Trigonal CdSc2O4 from first principles

CdSc2O4 was built from CdGa2O4 (R3m; itself made from MgGa2O4 by substitution) by replacing Ga by Sc.

We optimised the atoms and lattice with plane-wave PBEsol in VASP, keeping the symmetry. We then ran r2SCAN+rVV10 (VASP) on the result. For comparison we relaxed it with the machine-learned potential MACE-MPA-0.

Computing times, on virtual CPUs of a shared server
Method | k-points | One run
PBEsol (VASP) | 6×6×6 | 3.6 min on 2 CPUs
r2SCAN+rVV10 (VASP) | 6×6×6 | 5.3 min on 6 CPUs
MACE-MPA-0 | n/a | under 1 s on 1 CPU
One run is the wall time to compute the 14-atom cell from scratch, at fixed geometry with those k-points, plus any analysis of its bands, orbitals and charges, which differs between methods.

The crystal is trigonal (R3m). Its primitive cell in extended XYZ format, in Å:
14
Lattice="-1.8232 -5.3847 -3.1579 3.6464 -5.3847 0 -1.8232 -5.3847 3.1579" pbc="T T T"
O -0.926 -6.314 1.604
O 1.853 -6.314 0
O -0.926 -6.314 -1.604
O 0 -4.317 0
O 0 -11.668 0
O 0.867 -9.479 1.501
O -1.733 -9.479 0
O 0.867 -9.479 -1.501
Sc -0.889 -10.715 -1.54
Sc -0.889 -10.715 1.54
Sc 1.779 -10.715 0
Sc 0 -15.449 0
Cd 0 -2.26 0
Cd 0 -7.937 0

Sc has 6 O at 2.00 to 2.43 Å.

At 0 K, MACE-MPA-0 finds no imaginary vibration at the zone centre.

Band gap (eV): PBEsol gives 2.91, r2SCAN+rVV10 gives 3.52
Formation energy (eV/atom): PBEsol gives −2.811, MACE-MPA-0 gives −2.885
Volume per atom (Å³): PBEsol gives 13.29, MACE-MPA-0 gives 13.87
Bulk modulus (GPa): MACE-MPA-0 gives 102
Harmonic-mean electron mass (m_e): PBEsol gives 0.444

In PBEsol the gap is direct; the valence edge is mainly O p; the conduction edge is mainly Cd s and O s.